Relaxed structures: Al2NP

In Al2NP at 1.5 GPa, every Al atom was replaced by Ga or In. Each began in the structure of Al2NP, and the atoms and the lattice relaxed at 1.5 GPa within its symmetry.

Ga2NP (P3m1), at 1.5 GPa, relaxed in LDA (VASP) (doubtful: the result may have an error that comes from the set-up or the analysis):
{"group": "P3m1", "cell": {"a": 3.461, "c": 17.257}, "sites": [["Ga", "1a", 0, 0, 0.1443], ["Ga", "1a", 0, 0, 0.4786], ["Ga", "1a", 0, 0, 0.8601], ["Ga", "1b", "1/3", "2/3", 0.0021], ["Ga", "1b", "1/3", "2/3", 0.3356], ["Ga", "1b", "1/3", "2/3", 0.6685], ["N", "1a", 0, 0, 0.0319], ["N", "1a", 0, 0, 0.3667], ["N", "1b", "1/3", "2/3", 0.8903], ["P", "1a", 0, 0, 0.7249], ["P", "1b", "1/3", "2/3", 0.2011], ["P", "1b", "1/3", "2/3", 0.5359]]}

In2NP (P3m1), at 1.5 GPa, relaxed in LDA (VASP) (doubtful: the result may have an error that comes from the set-up or the analysis):
{"group": "P3m1", "cell": {"a": 3.77, "c": 18.795}, "sites": [["In", "1a", 0, 0, 0.1446], ["In", "1a", 0, 0, 0.4791], ["In", "1a", 0, 0, 0.8605], ["In", "1b", "1/3", "2/3", 0.0026], ["In", "1b", "1/3", "2/3", 0.3351], ["In", "1b", "1/3", "2/3", 0.6686], ["N", "1a", 0, 0, 0.0303], ["N", "1a", 0, 0, 0.3656], ["N", "1b", "1/3", "2/3", 0.889], ["P", "1a", 0, 0, 0.726], ["P", "1b", "1/3", "2/3", 0.2016], ["P", "1b", "1/3", "2/3", 0.5369]]}
